Trigonal TaWNbP3 from first principles

TaWNbP3 was built from TaWMoP3 (P3m1; itself made from MoP by substitution) by replacing Mo by Nb.

The geometry is from LDA (VASP, 500 eV cutoff) under symmetry constraints. Values from the machine-learned potential MACE-MPA-0 follow a separate relaxation.

Computing times, on virtual CPUs of a shared server
Method | k-points | One run
LDA (VASP) | 14×14×4 | 2.5 min on 2 CPUs
r2SCAN (VASP) | 14×14×4 | 15 min on 1 CPU
MACE-MPA-0 | n/a | under 1 s on 1 CPU
One run is the wall time to compute the 6-atom cell from scratch, at fixed geometry with those k-points, plus any analysis of its bands, orbitals and charges, which differs between methods.

The density of states is a broadened average over interpolated bands, and can be 20% or more from the value at the Fermi level itself. The formation energy's elemental references include orthorhombic P.

data_TaWNbP3
_symmetry_space_group_name_H-M 'P3m1'
_symmetry_Int_Tables_number 156
_cell_length_a 3.25
_cell_length_b 3.25
_cell_length_c 9.774
_cell_angle_alpha 90
_cell_angle_beta 90
_cell_angle_gamma 120
loop_
_atom_site_label
_atom_site_fract_x
_atom_site_fract_y
_atom_site_fract_z
P1 0.3333 0.6667 0.8387
P2 0.3333 0.6667 0.4999
P3 0.3333 0.6667 0.1615
Nb1 0 0 0.3304
Ta1 0 0 0.6695
W1 0 0 0

Property | Method and value
Formation energy (eV/atom) | LDA gives −0.889, MACE-MPA-0 gives −0.762
Volume per atom (Å³) | LDA gives 14.90, MACE-MPA-0 gives 15.04
Bulk modulus (GPa) | MACE-MPA-0 gives 226
Density of states at E_F (states/eV per atom) | LDA gives 0.35

It has no band gap in LDA, and the states at the Fermi level are mainly W d, Nb d and Ta d.

At 0 K, MACE-MPA-0 finds no imaginary vibration in a supercell of 24 atoms.